Relaxed structures: Li2NiO2

In Li2NiO2, every Ni atom was replaced by Pd or Pt. Each began in the structure of Li2NiO2, and the atoms and the lattice relaxed within its symmetry.

Li2NiO2 (Immm), relaxed in r2SCAN:
{"group": "Immm", "cell": {"a": 2.763, "b": 3.765, "c": 8.846}, "sites": [["Li", "4i", 0, 0, 0.3025], ["Ni", "2a", 0, 0, 0], ["O", "4j", 0, 0.5, 0.3575]]}

Li2NiO2 (Immm), relaxed in r2SCAN+rVV10:
{"group": "Immm", "cell": {"a": 2.757, "b": 3.75, "c": 8.814}, "sites": [["Li", "4i", 0, 0, 0.3031], ["Ni", "2a", 0, 0, 0], ["O", "4j", 0, 0.5, 0.3571]]}

Li2PdO2 (Immm), relaxed in r2SCAN:
{"group": "Immm", "cell": {"a": 2.991, "b": 3.742, "c": 9.205}, "sites": [["Li", "4i", 0, 0, 0.2991], ["O", "4j", 0, 0.5, 0.3491], ["Pd", "2a", 0, 0, 0]]}

Li2PdO2 (Immm), relaxed in r2SCAN+rVV10:
{"group": "Immm", "cell": {"a": 2.985, "b": 3.724, "c": 9.163}, "sites": [["Li", "4i", 0, 0, 0.2995], ["O", "4j", 0, 0.5, 0.3487], ["Pd", "2a", 0, 0, 0]]}

Li2PtO2 (Immm), relaxed in r2SCAN:
{"group": "Immm", "cell": {"a": 3.071, "b": 3.791, "c": 8.968}, "sites": [["Li", "4i", 0, 0, 0.3072], ["O", "4j", 0, 0.5, 0.3491], ["Pt", "2a", 0, 0, 0]]}

Li2PtO2 (Immm), relaxed in r2SCAN+rVV10:
{"group": "Immm", "cell": {"a": 3.065, "b": 3.771, "c": 8.919}, "sites": [["Li", "4i", 0, 0, 0.3076], ["O", "4j", 0, 0.5, 0.3485], ["Pt", "2a", 0, 0, 0]]}

Li2PtO2 (Immm), held on the lattice of Li2NiO2, relaxed in r2SCAN:
{"group": "Immm", "cell": {"a": 2.763, "b": 3.765, "c": 8.846}, "sites": [["Li", "4i", 0, 0, 0.3139], ["O", "4j", 0, 0.5, 0.3366], ["Pt", "2a", 0, 0, 0]]}

Li2PtO2 (Immm), held on the lattice of Li2NiO2, relaxed in r2SCAN+rVV10:
{"group": "Immm", "cell": {"a": 2.758, "b": 3.749, "c": 8.814}, "sites": [["Li", "4i", 0, 0, 0.3146], ["O", "4j", 0, 0.5, 0.336], ["Pt", "2a", 0, 0, 0]]}
